Crystal record: B7N5As2 (I-4m2)

B7N5As2 was modelled from B7N5P2 (I-4m2; itself made from BN by substitution) by replacing P by As.

Structure relaxed by r2SCAN in the program VASP. Also run on that structure: the hybrid HSE06 (VASP). Relaxed separately: PBEsol (VASP) and the machine-learned potential MACE-MPA-0.

Computing times, on virtual CPUs of a shared Intel Xeon server
Method | k-points | One run
r2SCAN (VASP) | 12×12×12 | 5.8 min on 2 CPUs
PBEsol (VASP) | 12×12×12 | 5 min on 1 CPU
TASK (VASP) | 12×12×12 | 4.6 min on 2 CPUs
HSE06 (VASP) | 7×7×7 | 55 min on 16 CPUs
MACE-MPA-0 | n/a | under 1 s on 1 CPU
One run is the wall time to compute the 14-atom cell from scratch, at fixed geometry with those k-points, plus any analysis of its bands, orbitals and charges, which differs between methods.

The density of states is a broadened average over interpolated bands, and can be 20% or more from the value at the Fermi level itself.

data_B7N5As2
_symmetry_space_group_name_H-M 'I-4m2'
_symmetry_Int_Tables_number 119
_cell_length_a 2.802
_cell_length_b 2.802
_cell_length_c 27.942
_cell_angle_alpha 90
_cell_angle_beta 90
_cell_angle_gamma 90
loop_
_atom_site_label
_atom_site_fract_x
_atom_site_fract_y
_atom_site_fract_z
B1 0 0 0.3769
B2 0 0 0.0618
B3 0 0 0.5
B4 0 0 0.2196
N1 0 0.5 0.0925
N2 0.5 0 0.0309
N3 0 0.5 0.25
As1 0.5 0 0.1713

Property | Method and value
Band gap (eV) | r2SCAN gives 0.45, HSE06 gives 1.01, PBEsol gives 0.00
Formation energy (eV/atom) | r2SCAN gives −0.386, PBEsol gives −0.424, MACE-MPA-0 gives −0.459
Volume per atom (Å³) | r2SCAN gives 7.83, PBEsol gives 7.76, MACE-MPA-0 gives 7.66
Bulk modulus (GPa) | MACE-MPA-0 gives 279
Density of states within 0.4 eV of E_F (states/eV per atom) | PBEsol gives 0.05

In r2SCAN the valence edge is mainly B p and As p; the conduction edge is mainly B p and N s. The tight-binding model GFN1-xTB disagrees on the band gap, giving 2.18 eV.

At 0 K, MACE-MPA-0 finds no imaginary vibration at the zone centre.